Relaxed structures: FeGe

In FeGe, every Ge atom was replaced by Si or Sn. Each began in the structure of FeGe, and the atoms and the lattice relaxed within its symmetry.

FeSi (P6/mmm), spin-polarized, relaxed in PBE (VASP):
{"group": "P6/mmm", "cell": {"a": 4.834, "c": 3.857}, "sites": [["Fe", "3f", 0, 0.5, 0], ["Si", "1a", 0, 0, 0], ["Si", "2d", "1/3", "2/3", 0.5]]}

FeSi (P6/mmm), spin-polarized, relaxed in PBEsol (GPAW):
{"group": "P6/mmm", "cell": {"a": 4.804, "c": 3.829}, "sites": [["Fe", "3f", 0, 0.5, 0], ["Si", "1a", 0, 0, 0], ["Si", "2d", "1/3", "2/3", 0.5]]}

FeSn (P6/mmm), spin-polarized, not the ground state, relaxed in PBE (VASP):
{"group": "P6/mmm", "cell": {"a": 5.293, "c": 4.459}, "sites": [["Fe", "3f", 0, 0.5, 0], ["Sn", "1a", 0, 0, 0], ["Sn", "2d", "1/3", "2/3", 0.5]]}

FeSn (P6/mmm), spin-polarized, not the ground state, relaxed in PBEsol (GPAW):
{"group": "P6/mmm", "cell": {"a": 5.209, "c": 4.37}, "sites": [["Fe", "3f", 0, 0.5, 0], ["Sn", "1a", 0, 0, 0], ["Sn", "2d", "1/3", "2/3", 0.5]]}

FeSn (P6/mmm), spin-polarized, not the ground state, relaxed in r2SCAN (VASP) (doubtful):
{"group": "P6/mmm", "cell": {"a": 5.304, "c": 4.507}, "sites": [["Fe", "3f", 0, 0.5, 0], ["Sn", "1a", 0, 0, 0], ["Sn", "2d", "1/3", "2/3", 0.5]]}

FeSn (P6/mmm), spin-polarized, not the ground state, relaxed in LDA (CP2K):
{"group": "P6/mmm", "cell": {"a": 5.166, "c": 4.35}, "sites": [["Fe", "3f", 0, 0.5, 0], ["Sn", "1a", 0, 0, 0], ["Sn", "2d", "1/3", "2/3", 0.5]]}

FeSn (P6/mmm), held on the lattice of FeGe, spin-polarized, relaxed in PBE (VASP):
{"group": "P6/mmm", "cell": {"a": 4.96, "c": 4.048}, "sites": [["Fe", "3f", 0, 0.5, 0], ["Sn", "1a", 0, 0, 0], ["Sn", "2d", "1/3", "2/3", 0.5]]}

FeSn (P6/mmm), held on the lattice of FeGe, spin-polarized, relaxed in PBEsol (GPAW):
{"group": "P6/mmm", "cell": {"a": 4.914, "c": 3.982}, "sites": [["Fe", "3f", 0, 0.5, 0], ["Sn", "1a", 0, 0, 0], ["Sn", "2d", "1/3", "2/3", 0.5]]}

FeSn (P6/mmm), held on the lattice of FeGe, spin-polarized, relaxed in r2SCAN (VASP) (doubtful):
{"group": "P6/mmm", "cell": {"a": 4.993, "c": 4.116}, "sites": [["Fe", "3f", 0, 0.5, 0], ["Sn", "1a", 0, 0, 0], ["Sn", "2d", "1/3", "2/3", 0.5]]}
